TaVFe2P2 (Pmn21)

TaVFe2P2 was modelled from VFeP (Pnma) by replacing 50% of the V by Ta in an ordered pattern.

Method
VASP relaxed the cell in r2SCAN, with PBE PAW potentials (P, V_sv, Fe, Ta_pv), a 500 eV cutoff, Gaussian smearing of 0.1 eV. That geometry also served for the hybrid HSE03 (VASP). A copy was also relaxed with PBEsol (GPAW) and the machine-learned potential PET-OMat-S.

Computing times, on virtual CPUs of a shared Intel Xeon server
Method | k-points | One run
r2SCAN (VASP) | 6×10×5 | not given
r2SCAN (GPAW) | 6×10×5 | 3.9 min on 8 CPUs
PBEsol (GPAW) | 6×10×5 | 2.1 min on 8 CPUs
rSCAN (VASP) | 6×10×5 | not given
MS1 (VASP) | 6×10×5 | not given
HSE03 (VASP) | 6×10×6 | not given
PET-OMat-S | n/a | under 1 s on 1 CPU
PBEsol+DMFT (w2dynamics) | 10×6×6 | not given
One run is the wall time to compute the 12-atom cell from scratch, at fixed geometry with those k-points, plus any analysis of its bands, orbitals and charges, which differs between methods. HSE03 (VASP) takes its exact exchange from every second k-point along each axis. DMFT's k-points and times are for primitive cells, which can have fewer atoms, and one run covers its bands and all the iterations of its loop.

The properties listed below are for a state with no moment on Fe. The formation energy's elemental references include orthorhombic P. HSE03 tends to make a metal's bands too wide and its moments too large, so a GGA is often nearer to measurement. HSE03 is the screened hybrid HSE with about the range that was first printed for it, which is shorter than HSE06's. The density of states is a broadened average over interpolated bands, and can be 20% or more from the value at the Fermi level itself.

Structure
The crystal is orthorhombic, Pmn21 (No. 31), with a = 3.520 Å, b = 5.990 Å, c = 6.756 Å. Its sites are P 2a (0, 0.019, 0.123), 2a (0, 0.533, 0.378); Ta 2a (0, 0.768, 0.825); V 2a (0, 0.275, 0.675); Fe 2a (0, 0.894, 0.437), 2a (0, 0.391, 0.062).

Properties
Method | Formation energy (eV/atom) | Volume per atom (Å³) | Bulk modulus (GPa) | Density of states within 0.4 eV of E_F (states/eV per atom)
r2SCAN | −0.709 | 11.87 | n/a | 0.52
HSE03 | n/a | n/a | n/a | 0.29
PBEsol | −0.934 | 11.86 | n/a | 0.66
PET-OMat-S | −0.812 | 12.11 | 243 | n/a

It has no band gap in r2SCAN, and the states at the Fermi level are mainly Fe d and V d. It has none in HSE03 either. Dynamical mean-field theory (PBEsol+DMFT in w2dynamics; U = 6.6 eV and J = 0.82 eV on Fe d; U = 4.9 eV and J = 0.64 eV on V d; a static U of 2 eV on P p) describes the paramagnet at 600 K. Such results depend on U and J, and some true Mott insulators stay metals. The paramagnet is a Fermi liquid. It has a mass enhancement of 1.3 and no large unscreened d moment.

Stability
At 0 K, PET-OMat-S finds no imaginary vibration in a supercell of 24 atoms. Its r2SCAN energy of mixing from VFeP and TaFeP in the Pnma structure is +7 meV/atom.